Relaxed structures: NiC2N2S2

In NiC2N2S2, one Ni atom in 4 was replaced by Fe, Ga or Pt. All runs used one cell of 28 atoms, in which the atoms and the lattice relaxed.

NiC2N2S2 (C2/m), spin-polarized, relaxed in r2SCAN+rVV10:
{"group": "C2/m", "cell": {"a": 10.393, "b": 3.61, "c": 6.058, "beta": 105.55}, "sites": [["C", "4i", 0.2374, 0, 0.7871], ["N", "4i", 0.135, 0, 0.8312], ["Ni", "2a", 0, 0, 0], ["S", "4i", 0.1156, 0.5, 0.2655]]}

NiC2N2S2 (C2/m), spin-polarized, relaxed in rVV10:
{"group": "C2/m", "cell": {"a": 10.456, "b": 3.68, "c": 6.032, "beta": 105.02}, "sites": [["C", "4i", 0.2372, 0, 0.784], ["N", "4i", 0.135, 0, 0.8311], ["Ni", "2a", 0, 0, 0], ["S", "4i", 0.1154, 0.5, 0.2697]]}

Fe substituting for Ni in NiC2N2S2 (C2/m), 1 in 4, spin-polarized, relaxed in rVV10 (doubtful):
{"group": "C2/m", "cell": {"a": 12.108, "b": 7.288, "c": 10.421, "beta": 107.23}, "sites": [["C", "4i", 0.1089, 0.5, 0.7675], ["C", "4i", 0.1093, 0, 0.7724], ["C", "8j", 0.106, 0.2413, 0.2652], ["Fe", "2a", 0, 0, 0], ["N", "4i", 0.0808, 0, 0.871], ["N", "4i", 0.0855, 0.5, 0.8692], ["N", "8j", 0.0857, 0.2464, 0.3684], ["Ni", "2b", 0, 0.5, 0], ["Ni", "4h", 0, 0.2476, 0.5], ["S", "4i", 0.1353, 0.5, 0.6208], ["S", "4i", 0.1368, 0, 0.6261], ["S", "8j", 0.128, 0.2352, 0.1146]]}

Ga substituting for Ni in NiC2N2S2 (C2/m), 1 in 4, spin-polarized, relaxed in r2SCAN+rVV10:
{"group": "C2/m", "cell": {"a": 12.103, "b": 7.318, "c": 10.39, "beta": 105.37}, "sites": [["C", "4i", 0.1066, 0.5, 0.7641], ["C", "4i", 0.1095, 0, 0.7624], ["C", "8j", 0.1056, 0.2458, 0.263], ["Ga", "2a", 0, 0, 0], ["N", "4i", 0.0822, 0.5, 0.8654], ["N", "4i", 0.0909, 0, 0.8677], ["N", "8j", 0.0822, 0.2512, 0.3646], ["Ni", "2b", 0, 0.5, 0], ["Ni", "4h", 0, 0.2644, 0.5], ["S", "4i", 0.135, 0.5, 0.6182], ["S", "4i", 0.1354, 0, 0.6174], ["S", "8j", 0.1342, 0.2448, 0.1165]]}

Ga substituting for Ni in NiC2N2S2 (C2/m), 1 in 4, spin-polarized, relaxed in rVV10:
{"group": "C2/m", "cell": {"a": 12.09, "b": 7.486, "c": 10.463, "beta": 105.3}, "sites": [["C", "4i", 0.1077, 0.5, 0.7653], ["C", "4i", 0.1143, 0, 0.7623], ["C", "8j", 0.1058, 0.2447, 0.2639], ["Ga", "2a", 0, 0, 0], ["N", "4i", 0.0818, 0.5, 0.866], ["N", "4i", 0.0963, 0, 0.8682], ["N", "8j", 0.0809, 0.2506, 0.3647], ["Ni", "2b", 0, 0.5, 0], ["Ni", "4h", 0, 0.2645, 0.5], ["S", "4i", 0.1369, 0.5, 0.6194], ["S", "4i", 0.1393, 0, 0.6166], ["S", "8j", 0.136, 0.2431, 0.1179]]}

Pt substituting for Ni in NiC2N2S2 (C2/m), 1 in 4, spin-polarized, relaxed in r2SCAN+rVV10:
{"group": "P-1", "cell": {"a": 6.932, "b": 7.23, "c": 10.411, "alpha": 80.78, "beta": 79.19, "gamma": 63.36}, "sites": [["C", "2i", 0.1093, 0.101, 0.7451], ["C", "2i", 0.1524, 0.6506, 0.7488], ["C", "2i", 0.3405, 0.8986, 0.2321], ["C", "2i", 0.3804, 0.4224, 0.2487], ["N", "2i", 0.085, 0.0816, 0.6412], ["N", "2i", 0.1648, 0.6746, 0.8541], ["N", "2i", 0.331, 0.8416, 0.1354], ["N", "2i", 0.4063, 0.4473, 0.3506], ["Ni", "1b", 0, 0, 0.5], ["Ni", "2i", 0.248, 0.7522, 0.9983], ["Pt", "1h", 0.5, 0.5, 0.5], ["S", "2i", 0.1376, 0.6219, 0.5964], ["S", "2i", 0.141, 0.1215, 0.8939], ["S", "2i", 0.35, 0.9747, 0.3687], ["S", "2i", 0.3544, 0.3873, 0.1026]]}

Pt substituting for Ni in NiC2N2S2 (C2/m), 1 in 4, spin-polarized, relaxed in rVV10:
{"group": "P-1", "cell": {"a": 6.89, "b": 7.184, "c": 10.49, "alpha": 83.01, "beta": 81.43, "gamma": 65.22}, "sites": [["C", "2i", 0.1105, 0.1046, 0.7488], ["C", "2i", 0.1515, 0.6487, 0.7447], ["C", "2i", 0.3419, 0.9023, 0.2357], ["C", "2i", 0.3769, 0.4218, 0.2431], ["N", "2i", 0.0842, 0.083, 0.6444], ["N", "2i", 0.1654, 0.6747, 0.8504], ["N", "2i", 0.3298, 0.8437, 0.1382], ["N", "2i", 0.404, 0.4503, 0.3454], ["Ni", "1b", 0, 0, 0.5], ["Ni", "2i", 0.247, 0.7522, 0.9978], ["Pt", "1h", 0.5, 0.5, 0.5], ["S", "2i", 0.1345, 0.62, 0.5914], ["S", "2i", 0.143, 0.1263, 0.8988], ["S", "2i", 0.3507, 0.3839, 0.096], ["S", "2i", 0.353, 0.9806, 0.3739]]}
